Crystal record: Pt6AgAu (P4/mmm)

Pt6AgAu was derived from Pt3Ag (Pm-3m) by making a 1 + 1 superlattice of Ag and Au (001) planes.

How was it computed?
r2SCAN: meta-GGA DFT (VASP), gave the structure
HSE06: hybrid DFT (VASP), at the r2SCAN geometry
PBEsol: plane-wave DFT (VASP), relaxed for itself
MACE-MPA-0: machine-learned potential, relaxed for itself

Computing times, on virtual CPUs of a shared AMD EPYC server
Method | k-points | One run
r2SCAN (VASP) | 9×9×5 | not given
r2SCAN (GPAW) | 9×9×5 | 4 min on 8 CPUs
PBEsol (VASP) | 9×9×5 | not given
TM (VASP) | 9×9×5 | not given
LAK (VASP) | 9×9×5 | not given
HSE06 (VASP) | 8×8×6 | not given
MACE-MPA-0 | n/a | under 1 s on 1 CPU
One run is the wall time to compute the 8-atom cell from scratch, at fixed geometry with those k-points, plus any analysis of its bands, orbitals and charges, which differs between methods. HSE06 (VASP) takes its exact exchange from every second k-point along each axis.

HSE06 tends to make a metal's bands too wide and its moments too large, so a GGA is often nearer to measurement. The density of states is a broadened average over interpolated bands, and can be 20% or more from the value at the Fermi level itself.

Where are the atoms?
data_Pt6AgAu
_symmetry_space_group_name_H-M 'P4/mmm'
_symmetry_Int_Tables_number 123
_cell_length_a 3.986
_cell_length_b 3.986
_cell_length_c 7.924
_cell_angle_alpha 90
_cell_angle_beta 90
_cell_angle_gamma 90
loop_
_atom_site_label
_atom_site_fract_x
_atom_site_fract_y
_atom_site_fract_z
Au1 0 0 0
Ag1 0 0 0.5
Pt1 0 0.5 0.2515
Pt2 0.5 0.5 0
Pt3 0.5 0.5 0.5

What does the calculation predict?
Property | Method and value
Formation energy (eV/atom) | r2SCAN gives 0.027, PBEsol gives 0.039, MACE-MPA-0 gives 0.063
Volume per atom (Å³) | r2SCAN gives 15.74, PBEsol gives 15.36, MACE-MPA-0 gives 16.00
Bulk modulus (GPa) | MACE-MPA-0 gives 197
Density of states within 0.4 eV of E_F (states/eV per atom) | r2SCAN gives 0.89, HSE06 gives 0.63, PBEsol gives 0.97

It has no band gap in r2SCAN, and the states at the Fermi level are mainly Pt d. It has none in HSE06 either. The force field EAM disagrees on the bulk modulus, giving 254 GPa.

What is known of its stability?
At 0 K, MACE-MPA-0 finds no imaginary vibration in a supercell of 32 atoms. In r2SCAN it is unstable against its elements.